Relaxed structures: Sc4PdZnAl2

One point defect at a time was put into Sc4PdZnAl2: Zn-on-Sc antisite (next to 4 Al, 1 Pd and 3 Zn); Zn-on-Sc antisite (next to 4 Al, 3 Pd and 1 Zn); Zn vacancy. The perfect cell has 32 atoms. Its lattice was held, and the atoms relaxed.

Sc4PdZnAl2 (R-3m), relaxed in r2SCAN+D3(BJ):
{"group": "R-3m", "cell": {"a": 4.717, "c": 23.076}, "sites": [["Al", "6c", 0, 0, 0.2492], ["Pd", "3a", 0, 0, 0], ["Sc", "6c", 0, 0, 0.1244], ["Sc", "6c", 0, 0, 0.3746], ["Zn", "3b", 0, 0, 0.5]]}

A neutral Zn-on-Sc antisite (next to 4 Al, 1 Pd and 3 Zn) in Sc4PdZnAl2 (R-3m), 32-atom cell, relaxed in r2SCAN:
{"group": "R3m", "cell": {"a": 9.496, "c": 23.23}, "sites": [["Al", "3a", 0, 0, 0.2344], ["Al", "3a", 0, 0, 0.7433], ["Al", "9b", 0.001, 0.5005, 0.7555], ["Al", "9b", 0.1716, 0.3432, 0.5864], ["Pd", "3a", 0, 0, 0.9846], ["Pd", "9b", 0.1794, 0.3589, 0.3394], ["Sc", "3a", 0, 0, 0.3712], ["Sc", "3a", 0, 0, 0.6226], ["Sc", "3a", 0, 0, 0.8699], ["Sc", "9b", 0.1696, 0.3392, 0.4598], ["Sc", "9b", 0.1699, 0.3397, 0.2114], ["Sc", "9b", 0.1721, 0.3442, 0.7101], ["Sc", "9b", 0.1724, 0.3448, 0.9596], ["Zn", "3a", 0, 0, 0.1119], ["Zn", "3a", 0, 0, 0.4959], ["Zn", "9b", 0.1797, 0.3594, 0.8332]]}

A neutral Zn-on-Sc antisite (next to 4 Al, 1 Pd and 3 Zn) in Sc4PdZnAl2 (R-3m), 32-atom cell, relaxed in PBEsol:
{"group": "R3m", "cell": {"a": 9.416, "c": 23.03}, "sites": [["Al", "3a", 0, 0, 0.235], ["Al", "3a", 0, 0, 0.7434], ["Al", "9b", 0.1668, 0.3337, 0.0883], ["Al", "9b", 0.1714, 0.3428, 0.5864], ["Pd", "3a", 0, 0, 0.986], ["Pd", "9b", 0.1785, 0.3571, 0.339], ["Sc", "3a", 0, 0, 0.3713], ["Sc", "3a", 0, 0, 0.6224], ["Sc", "3a", 0, 0, 0.8699], ["Sc", "9b", 0.1694, 0.3388, 0.2108], ["Sc", "9b", 0.1696, 0.3391, 0.4599], ["Sc", "9b", 0.1722, 0.3445, 0.9594], ["Sc", "9b", 0.1723, 0.3445, 0.7104], ["Zn", "3a", 0, 0, 0.1126], ["Zn", "3a", 0, 0, 0.4958], ["Zn", "9b", 0.1785, 0.357, 0.8335]]}

A neutral Zn-on-Sc antisite (next to 4 Al, 1 Pd and 3 Zn) in Sc4PdZnAl2 (R-3m), 32-atom cell, relaxed in r2SCAN+D3(BJ):
{"group": "R3m", "cell": {"a": 9.434, "c": 23.076}, "sites": [["Al", "3a", 0, 0, 0.2345], ["Al", "3a", 0, 0, 0.7433], ["Al", "9b", 0.0007, 0.5003, 0.7553], ["Al", "9b", 0.1715, 0.3429, 0.5864], ["Pd", "3a", 0, 0, 0.9855], ["Pd", "9b", 0.1787, 0.3574, 0.3391], ["Sc", "3a", 0, 0, 0.371], ["Sc", "3a", 0, 0, 0.6223], ["Sc", "3a", 0, 0, 0.8699], ["Sc", "9b", 0.1695, 0.3391, 0.4599], ["Sc", "9b", 0.1697, 0.3393, 0.2111], ["Sc", "9b", 0.1723, 0.3446, 0.7103], ["Sc", "9b", 0.1724, 0.3449, 0.9595], ["Zn", "3a", 0, 0, 0.1128], ["Zn", "3a", 0, 0, 0.4956], ["Zn", "9b", 0.1793, 0.3586, 0.8333]]}

A neutral Zn-on-Sc antisite (next to 4 Al, 3 Pd and 1 Zn) in Sc4PdZnAl2 (R-3m), 32-atom cell, relaxed in r2SCAN:
{"group": "R3m", "cell": {"a": 9.496, "c": 23.23}, "sites": [["Al", "3a", 0, 0, 0.245], ["Al", "3a", 0, 0, 0.745], ["Al", "9b", 0.1726, 0.3453, 0.0858], ["Al", "9b", 0.1796, 0.3592, 0.5847], ["Pd", "3a", 0, 0, 0.4855], ["Pd", "9b", 0.1759, 0.3518, 0.8384], ["Sc", "3a", 0, 0, 0.1226], ["Sc", "3a", 0, 0, 0.3711], ["Sc", "3a", 0, 0, 0.6204], ["Sc", "9b", 0.1701, 0.3403, 0.9593], ["Sc", "9b", 0.1705, 0.3409, 0.2101], ["Sc", "9b", 0.1716, 0.3432, 0.7091], ["Sc", "9b", 0.1717, 0.3434, 0.4619], ["Zn", "3a", 0, 0, 0.8633], ["Zn", "3a", 0, 0, 0.9868], ["Zn", "9b", 0.1693, 0.3385, 0.3374]]}

A neutral Zn-on-Sc antisite (next to 4 Al, 3 Pd and 1 Zn) in Sc4PdZnAl2 (R-3m), 32-atom cell, relaxed in PBEsol:
{"group": "R3m", "cell": {"a": 9.416, "c": 23.03}, "sites": [["Al", "3a", 0, 0, 0.2449], ["Al", "3a", 0, 0, 0.7447], ["Al", "9b", 0.1725, 0.345, 0.0861], ["Al", "9b", 0.1796, 0.3592, 0.5846], ["Pd", "3a", 0, 0, 0.4863], ["Pd", "9b", 0.1755, 0.351, 0.838], ["Sc", "3a", 0, 0, 0.1223], ["Sc", "3a", 0, 0, 0.371], ["Sc", "3a", 0, 0, 0.6203], ["Sc", "9b", 0.17, 0.34, 0.9597], ["Sc", "9b", 0.1705, 0.3411, 0.2104], ["Sc", "9b", 0.1714, 0.3428, 0.709], ["Sc", "9b", 0.1718, 0.3436, 0.4617], ["Zn", "3a", 0, 0, 0.8631], ["Zn", "3a", 0, 0, 0.9872], ["Zn", "9b", 0.1694, 0.3388, 0.3373]]}

A neutral Zn-on-Sc antisite (next to 4 Al, 3 Pd and 1 Zn) in Sc4PdZnAl2 (R-3m), 32-atom cell, relaxed in r2SCAN+D3(BJ):
{"group": "R3m", "cell": {"a": 9.434, "c": 23.076}, "sites": [["Al", "3a", 0, 0, 0.2451], ["Al", "3a", 0, 0, 0.7451], ["Al", "9b", 0.1725, 0.3451, 0.5859], ["Al", "9b", 0.1798, 0.3596, 0.0845], ["Pd", "3a", 0, 0, 0.9863], ["Pd", "9b", 0.1748, 0.3497, 0.3382], ["Sc", "3a", 0, 0, 0.1204], ["Sc", "3a", 0, 0, 0.6223], ["Sc", "3a", 0, 0, 0.871], ["Sc", "9b", 0.1701, 0.3402, 0.4595], ["Sc", "9b", 0.1706, 0.3412, 0.7103], ["Sc", "9b", 0.1715, 0.3429, 0.2089], ["Sc", "9b", 0.1717, 0.3433, 0.9617], ["Zn", "3a", 0, 0, 0.3636], ["Zn", "3a", 0, 0, 0.4868], ["Zn", "9b", 0.1692, 0.3385, 0.8374]]}

A neutral Zn vacancy in Sc4PdZnAl2 (R-3m), 32-atom cell, relaxed in r2SCAN:
{"group": "R-3m", "cell": {"a": 9.496, "c": 23.23}, "sites": [["Al", "6c", 0, 0, 0.2509], ["Al", "18h", 0.0017, 0.5009, 0.2506], ["Pd", "3b", 0, 0, 0.5], ["Pd", "9d", 0, 0.5, 0.5], ["Sc", "6c", 0, 0, 0.1231], ["Sc", "6c", 0, 0, 0.3749], ["Sc", "18h", 0.0015, 0.5008, 0.8745], ["Sc", "18h", 0.0076, 0.5038, 0.6252], ["Zn", "9e", 0, 0.5, 0]]}

A neutral Zn vacancy in Sc4PdZnAl2 (R-3m), 32-atom cell, relaxed in PBEsol:
{"group": "R-3m", "cell": {"a": 9.416, "c": 23.03}, "sites": [["Al", "6c", 0, 0, 0.2507], ["Al", "18h", 0.0026, 0.5013, 0.2502], ["Pd", "3b", 0, 0, 0.5], ["Pd", "9d", 0, 0.5, 0.5], ["Sc", "6c", 0, 0, 0.1225], ["Sc", "6c", 0, 0, 0.3744], ["Sc", "18h", 0.002, 0.501, 0.8749], ["Sc", "18h", 0.0085, 0.5043, 0.6257], ["Zn", "9e", 0, 0.5, 0]]}

A neutral Zn vacancy in Sc4PdZnAl2 (R-3m), 32-atom cell, relaxed in r2SCAN+D3(BJ):
{"group": "R-3m", "cell": {"a": 9.434, "c": 23.076}, "sites": [["Al", "6c", 0, 0, 0.2508], ["Al", "18h", 0.0021, 0.5011, 0.2504], ["Pd", "3b", 0, 0, 0.5], ["Pd", "9d", 0, 0.5, 0.5], ["Sc", "6c", 0, 0, 0.1226], ["Sc", "6c", 0, 0, 0.3746], ["Sc", "18h", 0.0018, 0.5009, 0.8747], ["Sc", "18h", 0.0084, 0.5042, 0.6255], ["Zn", "9e", 0, 0.5, 0]]}
